Relaxed structures: NaCuZrS3

Superlattices of NaCuZrS3 and AgCuZrS3 were built with (001) interfaces. Each has n planes of Na and then n of Ag, and n was varied. Each stands free: its atoms and lattice relaxed, so the two kinds of layer share one in-plane lattice. The two pure crystals are given unstrained, in the same structure.

NaCuZrS3 (Cmcm), relaxed in r2SCAN (VASP):
{"group": "Cmcm", "cell": {"a": 3.704, "b": 12.922, "c": 9.778}, "sites": [["Cu", "4c", 0, 0.47, 0.25], ["Na", "4c", 0, 0.2488, 0.75], ["S", "4c", 0, 0.0777, 0.25], ["S", "8f", 0, 0.3689, 0.0604], ["Zr", "4a", 0, 0, 0]]}

NaCuZrS3 (Cmcm), relaxed in PBEsol (VASP):
{"group": "Cmcm", "cell": {"a": 3.661, "b": 12.863, "c": 9.657}, "sites": [["Cu", "4c", 0, 0.4697, 0.25], ["Na", "4c", 0, 0.2484, 0.75], ["S", "4c", 0, 0.0779, 0.25], ["S", "8f", 0, 0.3678, 0.0593], ["Zr", "4a", 0, 0, 0]]}

NaAgCu2Zr2S6 (Amm2), 1 + 1 superlattice, unstable to distortion according to a learned potential, relaxed in PBEsol (VASP):
{"group": "Amm2", "cell": {"a": 9.652, "b": 3.643, "c": 12.419}, "sites": [["Ag", "2a", 0, 0, 0.2221], ["Cu", "2a", 0, 0, 0.5332], ["Cu", "2b", 0.5, 0, 0.471], ["Na", "2b", 0.5, 0, 0.7553], ["S", "2a", 0, 0, 0.9152], ["S", "2b", 0.5, 0, 0.0823], ["S", "4c", 0.1911, 0, 0.6417], ["S", "4c", 0.3082, 0, 0.3669], ["Zr", "4c", 0.2482, 0, 0.0019]]}

NaAgCu2Zr2S6 (C2/m), 2 + 2 superlattice, unstable to distortion according to a learned potential, relaxed in PBEsol (VASP):
{"group": "C2/m", "cell": {"a": 12.413, "b": 3.647, "c": 19.311, "beta": 90.38}, "sites": [["Ag", "4i", 0.2168, 0, 0.8758], ["Cu", "4i", 0.0277, 0.5, 0.8758], ["Cu", "4i", 0.0337, 0.5, 0.3744], ["Na", "4i", 0.2495, 0, 0.3771], ["S", "4i", 0.0775, 0, 0.6266], ["S", "4i", 0.0901, 0, 0.124], ["S", "4i", 0.1358, 0.5, 0.7805], ["S", "4i", 0.1367, 0.5, 0.4715], ["S", "4i", 0.1377, 0.5, 0.971], ["S", "4i", 0.1388, 0.5, 0.2794], ["Zr", "2a", 0, 0, 0], ["Zr", "2c", 0, 0, 0.5], ["Zr", "4i", 0.0042, 0, 0.2481]]}

AgCuZrS3 (Cmcm), unstable to distortion according to a learned potential, relaxed in r2SCAN (VASP):
{"group": "Cmcm", "cell": {"a": 3.668, "b": 12.38, "c": 9.835}, "sites": [["Ag", "4c", 0, 0.2376, 0.75], ["Cu", "4c", 0, 0.4652, 0.25], ["S", "4c", 0, 0.084, 0.25], ["S", "8f", 0, 0.3628, 0.0589], ["Zr", "4a", 0, 0, 0]]}

AgCuZrS3 (Cmcm), unstable to distortion according to a learned potential, relaxed in PBEsol (VASP):
{"group": "Cmcm", "cell": {"a": 3.62, "b": 12.073, "c": 9.674}, "sites": [["Ag", "4c", 0, 0.2239, 0.75], ["Cu", "4c", 0, 0.4672, 0.25], ["S", "4c", 0, 0.0896, 0.25], ["S", "8f", 0, 0.3586, 0.0577], ["Zr", "4a", 0, 0, 0]]}
